Relaxed structures: Hf3Zr3CN5

One point defect at a time was put into Hf3Zr3CN5: N vacancy (site 3 of 3); Zr vacancy (next to 6 N); Hf-on-Zr antisite (next to 6 N). The perfect cell has 24 atoms. Its lattice was held, and the atoms relaxed.

A neutral N vacancy (site 3 of 3) in Hf3Zr3CN5 (P2/m), 24-atom cell, relaxed in PBEsol (VASP):
23
Lattice="0 -6.4216 0 5.58 -3.2108 0.0106 0.015 3.2108 7.8524" pbc="T T T"
Zr 0.02 -3.175 0.02
Hf 2.745 -1.605 0.031
Zr 0.02 -0.036 0.02
N 3.677 -6.421 1.288
N 0.977 -4.816 1.308
N 3.677 -3.211 1.288
N 0.981 -1.605 1.298
Zr 4.661 -8.027 2.625
Hf 1.868 -6.41 2.633
Zr 4.644 -4.816 2.614
Hf 1.868 -3.222 2.633
N 5.584 -6.42 3.93
C 2.801 -4.816 3.932
N 5.584 -3.213 3.93
C 2.805 -1.605 3.949
Hf 3.712 -3.176 5.209
Zr 0.969 -1.605 5.226
Hf 3.712 -0.035 5.209
Zr 0.947 1.605 5.256
N 1.921 -3.21 6.576
N 4.615 -1.605 6.556
N 1.921 -0.001 6.576
Hf 2.803 -1.605 7.84

A neutral Zr vacancy (next to 6 N) in Hf3Zr3CN5 (P2/m), 24-atom cell, relaxed in PBEsol (VASP):
{"group": "C2/m", "cell": {"a": 11.16, "b": 6.422, "c": 9.616, "beta": 125.25}, "sites": [["C", "4h", 0, 0.2532, 0.5], ["Hf", "4e", 0.25, 0.25, 0], ["Hf", "4i", 0.1642, 0, 0.6599], ["Hf", "4i", 0.1719, 0.5, 0.6714], ["N", "4i", 0.0897, 0.5, 0.8388], ["N", "4i", 0.092, 0, 0.8321], ["N", "4i", 0.2497, 0.5, 0.5013], ["N", "8j", 0.1752, 0.2604, 0.1713], ["Zr", "2b", 0, 0.5, 0], ["Zr", "8j", 0.0799, 0.246, 0.3261]]}

A neutral Hf-on-Zr antisite (next to 6 N) in Hf3Zr3CN5 (P2/m), 24-atom cell, relaxed in PBEsol (VASP):
{"group": "C2/m", "cell": {"a": 11.16, "b": 6.422, "c": 9.616, "beta": 125.25}, "sites": [["C", "4h", 0, 0.2494, 0.5], ["Hf", "2a", 0, 0, 0], ["Hf", "4e", 0.25, 0.25, 0], ["Hf", "4i", 0.1652, 0.5, 0.6645], ["Hf", "4i", 0.1657, 0, 0.6651], ["N", "4i", 0.0882, 0, 0.8395], ["N", "4i", 0.0897, 0.5, 0.8374], ["N", "4i", 0.2498, 0, 0.5001], ["N", "8j", 0.168, 0.2463, 0.1635], ["Zr", "2b", 0, 0.5, 0], ["Zr", "8j", 0.0825, 0.2504, 0.3328]]}
